Relaxed structures: HfZr2TiO8

Biaxial strain was applied to HfZr2TiO8 in the (100) plane. Positive strain is tensile. Indices refer to the conventional cell of the ordered crystal (Pm). The atoms and the rest of the lattice relaxed, so that the only stress is the imposed one.

HfZr2TiO8 (Pm), -0.75% biaxial strain in the (100) plane, relaxed in PBEsol (VASP):
{"group": "Pm", "cell": {"a": 5.347, "b": 3.382, "c": 7.522, "beta": 103.9}, "sites": [["Hf", "1a", 0.9872, 0, 0.5445], ["O", "1a", 0.3157, 0, 0.2502], ["O", "1a", 0.3561, 0, 0.7366], ["O", "1a", 0.8058, 0, 0.2616], ["O", "1a", 0.8198, 0, 0.7563], ["O", "1b", 0.1703, 0.5, 0.9999], ["O", "1b", 0.1821, 0.5, 0.5145], ["O", "1b", 0.6753, 0.5, 0.9833], ["O", "1b", 0.6848, 0.5, 0.5019], ["Ti", "1b", 0.5217, 0.5, 0.7047], ["Zr", "1a", 0.9702, 0, 0.0369], ["Zr", "1b", 0.511, 0.5, 0.2096]]}

HfZr2TiO8 (Pm), -1.5% biaxial strain in the (100) plane, relaxed in PBEsol (VASP):
{"group": "Pm", "cell": {"a": 5.36, "b": 3.356, "c": 7.465, "beta": 103.42}, "sites": [["Hf", "1a", 0.9879, 0, 0.5437], ["O", "1a", 0.3141, 0, 0.2515], ["O", "1a", 0.3553, 0, 0.7382], ["O", "1a", 0.8047, 0, 0.2615], ["O", "1a", 0.8184, 0, 0.7561], ["O", "1b", 0.1718, 0.5, 0.9982], ["O", "1b", 0.1833, 0.5, 0.5132], ["O", "1b", 0.6764, 0.5, 0.9835], ["O", "1b", 0.6852, 0.5, 0.5017], ["Ti", "1b", 0.5216, 0.5, 0.7056], ["Zr", "1a", 0.9711, 0, 0.0365], ["Zr", "1b", 0.5102, 0.5, 0.2102]]}

HfZr2TiO8 (Pm), -2.25% biaxial strain in the (100) plane, relaxed in PBEsol (VASP):
{"group": "Pm", "cell": {"a": 5.376, "b": 3.331, "c": 7.408, "beta": 102.97}, "sites": [["Hf", "1a", 0.9884, 0, 0.5429], ["O", "1a", 0.3125, 0, 0.2528], ["O", "1a", 0.3548, 0, 0.7398], ["O", "1a", 0.8037, 0, 0.2615], ["O", "1a", 0.8171, 0, 0.756], ["O", "1b", 0.1733, 0.5, 0.9964], ["O", "1b", 0.1843, 0.5, 0.5119], ["O", "1b", 0.6774, 0.5, 0.9838], ["O", "1b", 0.6855, 0.5, 0.5015], ["Ti", "1b", 0.5216, 0.5, 0.7066], ["Zr", "1a", 0.972, 0, 0.0362], ["Zr", "1b", 0.5094, 0.5, 0.2107]]}

HfZr2TiO8 (Pm), -2.25% biaxial strain in the (100) plane, other dimensions held, relaxed in PBEsol (VASP):
{"group": "Pm", "cell": {"a": 5.328, "b": 3.331, "c": 7.408, "beta": 104.08}, "sites": [["Hf", "1a", 0.9883, 0, 0.5451], ["O", "1a", 0.3137, 0, 0.2539], ["O", "1a", 0.3525, 0, 0.7426], ["O", "1a", 0.8041, 0, 0.2612], ["O", "1a", 0.8124, 0, 0.7549], ["O", "1b", 0.1725, 0.5, 0.9944], ["O", "1b", 0.1861, 0.5, 0.5103], ["O", "1b", 0.6781, 0.5, 0.9838], ["O", "1b", 0.6889, 0.5, 0.5019], ["Ti", "1b", 0.5214, 0.5, 0.7052], ["Zr", "1a", 0.971, 0, 0.037], ["Zr", "1b", 0.5109, 0.5, 0.2097]]}
